Crystal record: LiLuCr2O6 (Pmn21)

The starting structure is that of NaLuTi2O6 (Pmn21), with Ti replaced by Cr, and Na replaced by Li. With the Lu_3 pseudopotential, Lu's bonds to O and F come out up to about 1% shorter than in all-electron runs with the same functional, and volumes up to 4% smaller.

Method
VASP relaxed the atoms and the lattice in PBE+U, with PBE PAW potentials (Li_sv, O, Cr_pv, Lu_3), a 520 eV cutoff, Gaussian smearing of 0.05 eV, U = 3.7 eV on Cr d and 3×4×5 k-points along the computed cell's own vectors. r2SCAN was run once at that geometry, with no U, from the same starting spins. Its potential for Cr has the 3p shell in the core. The spins are collinear and spin–orbit coupling is left out, so no moment has an orbital part. An atom's moment is the part within a sphere round it, so the atoms' moments needn't add up to the cell's. In a test, such moments on V to Ni lay typically 0.2 to 0.4 μB from measured ordered moments. In a test, a search of spin orders like the one below ended with antiparallel spins for three in four known antiferromagnets, and with parallel ones for seven in eight ferromagnets.

Computing times, on virtual CPUs of a shared Intel Xeon server
Method | k-points | Work | Runs | Total CPU time
PBE+U (VASP) | 3×4×5 | 1 cell of 20 atoms, relaxed | 7 | 4.5 h
r2SCAN (VASP) | 3×4×5 | 1 cell of 20 atoms, fixed geometry | 1 | 35 min
A total includes any relaxation, mostly from another method's geometry, and further runs for band edges, spin states, other properties or references, whose cells and meshes can differ.

The PBE+U formation energy is against the pure elements, each relaxed by the same method but with no U on Cr. It includes the fitted corrections of Wang et al. (2021) that the Materials Project uses: −0.687 eV for each O and −1.999 eV for each Cr. In a test on known compounds, such values lay typically 0.05 eV per atom from measured enthalpies, and over 0.18 in one case of ten. It doesn't show whether the crystal is stable against other compounds.

Structure
The crystal is orthorhombic, Pmn21 (No. 31), with a = 7.332 Å, b = 5.421 Å, c = 5.090 Å. These and the sites are of the conventional cell, and the computed one has 20 atoms.

Element | Site | Position | Spin moment in PBE+U (μB) | Spin moment in r2SCAN (μB)
Li | 2a | 0, 0.2575, 0.9968 | 0.00 | 0.00
O | 2a | 0, 0.2186, 0.3877 | −0.06 | −0.04
O | 2a | 0, 0.7081, 0.1135 | −0.05 | −0.03
O | 4b | 0.3085, 0.4362, 0.1917 | −0.11 | −0.13
O | 4b | 0.1950, 0.0567, 0.8021 | −0.04 | −0.02
Cr | 4b | 0.2507, 0.2636, 0.4984 | 2.20 | 2.15
Lu | 2a | 0, 0.8310, 0.5175 | 0.00 | 0.01

Results
Net spin moment of the 20-atom cell: PBE+U gives 8.00 μB, r2SCAN gives 8.00 μB
Formation energy: PBE+U gives −2.571 eV/atom
Volume: PBE+U gives 10.12 Å³ per atom

In PBE+U the state given has parallel spins, and a gap at the computed k-points. Its spins started with sizes of 4 μB on Cr. The crystal was first relaxed from a start with parallel spins, and two other patterns of signs were then tried at that geometry. The first state is the one given. The nearest other had antiparallel spins that cancel, and lay 23 meV per atom of Cr above it. An order that wasn't tried may lie lower. The relaxation kept the symmetry of the atoms and their starting spins. Any distortions of under 0.02 Å were then averaged out.